Relaxed structures: Sn3GeSi6

One point defect at a time was put into Sn3GeSi6: Ge-on-Si antisite (site 1 of 6); Si vacancy (site 2 of 6); Si vacancy (site 4 of 6). The perfect cell has 30 atoms. Its lattice was held, and the atoms relaxed.

A neutral Ge-on-Si antisite (site 1 of 6) in Sn3GeSi6 (Cm), 30-atom cell, relaxed in r2SCAN:
30
Lattice="6.1522 3.5519 0 -0.0001 7.1039 0 -2.0507 1.184 16.8348" pbc="T T T"
Si -0.001 2.373 0.963
Si 2.052 5.919 0.963
Si 4.097 9.471 0.963
Si -0.001 4.738 1.663
Si 4.102 4.736 1.66
Si 2.048 8.288 1.663
Sn 0 4.737 4.268
Sn 4.103 4.735 4.263
Sn 2.05 8.287 4.268
Si 2.052 3.553 5.207
Si -0.002 7.105 5.21
Si 4.101 7.102 5.207
Si 2.051 3.553 7.55
Si -0.002 7.105 7.552
Si 4.101 7.103 7.55
Si 0.002 2.37 8.252
Si 2.047 5.922 8.252
Si 4.1 9.469 8.252
Sn 0.028 2.383 10.856
Sn 2.025 5.935 10.856
Sn 4.102 9.44 10.856
Si 0.001 4.735 11.812
Ge 4.103 4.735 11.802
Si 2.052 8.287 11.812
Ge 0.002 4.735 14.192
Ge 4.103 4.735 14.229
Ge 2.052 8.287 14.192
Sn 2.046 3.548 15.195
Sn 0.006 7.1 15.196
Sn 4.103 7.11 15.195

A neutral Ge-on-Si antisite (site 1 of 6) in Sn3GeSi6 (Cm), 30-atom cell, relaxed in PBEsol:
30
Lattice="6.1341 3.5476 0.0015 0.0052 7.0861 -0.0015 -2.0368 1.176 16.7866" pbc="T T T"
Si 0.001 2.366 0.988
Si 2.05 5.906 0.988
Si 4.091 9.449 0.988
Si 0.002 4.727 1.657
Si 4.091 4.727 1.654
Si 2.047 8.269 1.657
Sn 4.094 4.726 4.247
Sn 0.005 4.724 4.251
Sn 2.05 8.267 4.251
Si 2.05 3.545 5.191
Si 0.005 7.086 5.193
Si 4.095 7.086 5.191
Si 2.051 3.544 7.529
Si 0.006 7.085 7.53
Si 4.096 7.086 7.529
Si 0.007 2.363 8.205
Si 2.047 5.907 8.206
Si 4.096 9.446 8.205
Sn 0.035 2.376 10.801
Sn 2.025 5.92 10.8
Sn 4.099 9.416 10.801
Si 0.009 4.721 11.776
Ge 4.097 4.724 11.766
Si 2.055 8.265 11.776
Ge 0.01 4.721 14.15
Ge 2.056 8.264 14.15
Ge 4.098 4.723 14.187
Sn 2.047 3.537 15.182
Sn 0.018 7.079 15.181
Sn 4.1 7.092 15.182

A neutral Si vacancy (site 4 of 6) in Sn3GeSi6 (Cm), 30-atom cell, relaxed in r2SCAN:
29
Lattice="6.1522 3.5519 0 -0.0001 7.1039 0 -2.0507 1.184 16.8348" pbc="T T T"
Si -0.009 2.382 1.041
Si 2.046 5.922 1.037
Si 4.085 9.472 1.041
Si 4.115 4.728 1.74
Si -0.008 4.772 1.752
Si 2.015 8.277 1.752
Sn 4.419 4.553 4.404
Sn -0.016 5.137 4.434
Sn 1.696 8.101 4.434
Si 2.041 3.563 5.1
Si 4.087 7.107 5.1
Si 0.023 7.09 7.448
Si 2.061 3.548 7.461
Si 4.11 7.097 7.461
Si 0.01 2.348 8.151
Si 2.061 5.914 8.17
Si 4.124 9.474 8.151
Sn 0 2.348 10.802
Sn 2.05 5.92 10.809
Sn 4.119 9.482 10.802
Si 0.005 4.727 11.773
Si 4.104 4.734 11.795
Si 2.061 8.288 11.773
Ge 0.001 4.73 14.175
Ge 4.104 4.735 14.202
Ge 2.057 8.29 14.175
Sn 2.044 3.544 15.237
Sn 0.012 7.097 15.23
Sn 4.105 7.113 15.237

A neutral Si vacancy (site 4 of 6) in Sn3GeSi6 (Cm), 30-atom cell, relaxed in PBEsol:
29
Lattice="6.1341 3.5476 0.0015 0.0052 7.0861 -0.0015 -2.0368 1.176 16.7866" pbc="T T T"
Si -0.003 2.376 1.065
Si 2.049 5.906 1.061
Si 4.08 9.449 1.065
Si 4.112 4.715 1.766
Si -0.001 4.758 1.773
Si 2.018 8.255 1.773
Sn 4.437 4.528 4.434
Sn -0.005 5.159 4.454
Sn 1.669 8.059 4.454
Si 2.037 3.548 5.066
Si 4.085 7.095 5.066
Si 0.022 7.076 7.337
Si 2.053 3.541 7.426
Si 4.099 7.085 7.426
Si 0.008 2.339 8.1
Si 2.051 5.905 8.114
Si 4.118 9.457 8.1
Sn 0.004 2.334 10.749
Sn 4.12 9.463 10.749
Sn 2.047 5.907 10.754
Si 0.013 4.709 11.728
Si 2.068 8.268 11.728
Si 4.095 4.725 11.757
Ge 0.01 4.713 14.134
Ge 2.063 8.268 14.134
Ge 4.099 4.722 14.167
Sn 2.045 3.532 15.215
Sn 0.027 7.074 15.205
Sn 4.103 7.096 15.215
